Relaxed structures: Zr2IrCo3

In Zr2IrCo3, one Ir atom in 4 was replaced by Cu or Rh. All runs used one cell of 24 atoms, in which the atoms and the lattice relaxed.

Cu substituting for Ir in Zr2IrCo3 (R-3m), 1 in 4, spin-polarized, relaxed in r2SCAN (VASP) (doubtful: the cells may be in different spin or electronic states, so their differences needn't come from the stated change):
{"group": "R-3m", "cell": {"a": 9.678, "c": 13.064}, "sites": [["Co", "18g", 0, 0.2498, 0.5], ["Co", "18h", 0.0827, 0.1655, 0.1635], ["Cu", "3a", 0, 0, 0], ["Ir", "9e", 0, 0.5, 0], ["Zr", "6c", 0, 0, 0.3845], ["Zr", "18h", 0.001, 0.5005, 0.3845]]}

Cu substituting for Ir in Zr2IrCo3 (R-3m), 1 in 4, spin-polarized, relaxed in PBEsol (Quantum ESPRESSO) (doubtful: it relaxed to a cell whose proportions differ from the given one's by over 8%):
{"group": "R-3m", "cell": {"a": 9.727, "c": 12.151}, "sites": [["Co", "18g", 0, 0.2498, 0.5], ["Co", "18h", 0.0825, 0.165, 0.1651], ["Cu", "3a", 0, 0, 0], ["Ir", "9e", 0, 0.5, 0], ["Zr", "6c", 0, 0, 0.3781], ["Zr", "18h", 0.0016, 0.5008, 0.6229]]}
